Crystal record: OsNi4 (Immm)

OsNi4 was modelled from RuNi4 (Immm) by replacing Ru by Os.

VASP relaxed the cell in r2SCAN, with PBE PAW potentials (Ni, Os), a 450 eV cutoff, Gaussian smearing of 0.1 eV. A copy was also relaxed with PBEsol (VASP), the machine-learned potential PET-OMat-S and vdW-DF2 (VASP).

Computing times, on virtual CPUs of a shared Intel Xeon server
Method | k-points | One run
r2SCAN (VASP) | 15×15×15 | not given
PBEsol (VASP) | 15×15×15 | not given
vdW-DF2 (VASP) | 15×15×15 | not given
PET-OMat-S | n/a | under 1 s on 1 CPU
PBEsol+DMFT (w2dynamics) | 14×14×14 | 15 min on 8 CPUs
One run is the wall time to compute the 5-atom cell from scratch, at fixed geometry with those k-points, plus any analysis of its bands, orbitals and charges, which differs between methods. DMFT's k-points and times are for primitive cells, which can have fewer atoms, and one run covers its bands and all the iterations of its loop.

The properties listed below are for a state with no moment on Ni. vdW-DF2 is the second nonlocal van der Waals functional, made for molecules. The density of states is a broadened average over interpolated bands, and can be 20% or more from the value at the Fermi level itself. A review of the runs doubts the density of states, as the average over energy may be far from the value at the Fermi level itself, and can even change the other way.

The crystal is orthorhombic (Immm). Its primitive cell in JSON:
{"lattice_angstrom": [[-2.5349, 0.0, 0.0], [0.0, 3.572, 0.0], [1.2675, -1.786, -6.2023]], "species": ["Ni", "Ni", "Ni", "Ni", "Os"], "fractional": [[0.7994, 0.7994, 0.5988], [0.2006, 0.2006, 0.4012], [0.6018, 0.6018, 0.2036], [0.3982, 0.3982, 0.7964], [0.0, 0.0, 0.0]]}

Method | Formation energy (eV/atom) | Volume per atom (Å³) | Bulk modulus (GPa) | Density of states at E_F (states/eV per atom)
r2SCAN | 0.114 | 11.23 | n/a | 1.12
PBEsol | 0.067 | 11.13 | n/a | 1.20
PET-OMat-S | 0.074 | 11.56 | 232 | n/a
vdW-DF2 | 0.061 | 12.51 | n/a | 1.43

It has no band gap in r2SCAN, and the states at the Fermi level are mainly Ni d. Dynamical mean-field theory (PBEsol+DMFT in w2dynamics; U = 8.5 eV and J = 0.93 eV on Ni d) describes the paramagnet at 600 K. Such results depend on U and J. The paramagnet is a Fermi liquid. It has a mass enhancement of 1.6 and no large unscreened d moment.

At 0 K, PET-OMat-S finds no imaginary vibration in a supercell of 80 atoms. In r2SCAN it is unstable against its elements.